Crystal record: Pd4InGa (P-6m2)

Pd4InGa was derived from Ni4InGa (P-6m2; itself made from Ni2In by substitution) by replacing Ni by Pd.

How was it computed?
The geometry is from LDA (Quantum ESPRESSO, 50 Ry cutoff) under symmetry constraints. Values from the machine-learned potential MACE-MPA-0 follow a separate relaxation.

Computing times, on virtual CPUs of a shared server
Method | k-points | One run
LDA (Quantum ESPRESSO) | 10×10×7 | 66 s on 6 CPUs
MACE-MPA-0 | n/a | under 1 s on 1 CPU
One run is the wall time to compute the 6-atom cell from scratch, at fixed geometry with those k-points, plus any analysis of its bands, orbitals and charges, which differs between methods.

A machine-learned potential finds that this structure, once disturbed, distorts and gains at least 47 meV per atom. The density of states is a broadened average over interpolated bands, and can be 20% or more from the value at the Fermi level itself.

Where are the atoms?
The crystal is hexagonal (P-6m2). Its primitive cell in POSCAR format:
Pd4InGa
1.0
4.3524 0 0
-2.1762 3.7693 0
0 0 5.4653
Pd Ga In
4 1 1
Direct
0 0 0.2461
0 0 0.7539
0.6667 0.3333 0.5
0.3333 0.6667 0
0.6667 0.3333 0
0.3333 0.6667 0.5

What does the calculation predict?
Method | Formation energy (eV/atom) | Volume per atom (Å³) | Bulk modulus (GPa) | Density of states at E_F (states/eV per atom)
LDA | −0.542 | 14.94 | n/a | 0.29
MACE-MPA-0 | −0.513 | 16.23 | 133 | n/a

It has no band gap in LDA.

What is known of its stability?
At 0 K, MACE-MPA-0 finds it unstable, with imaginary vibration at the zone centre (down to 27i cm⁻¹).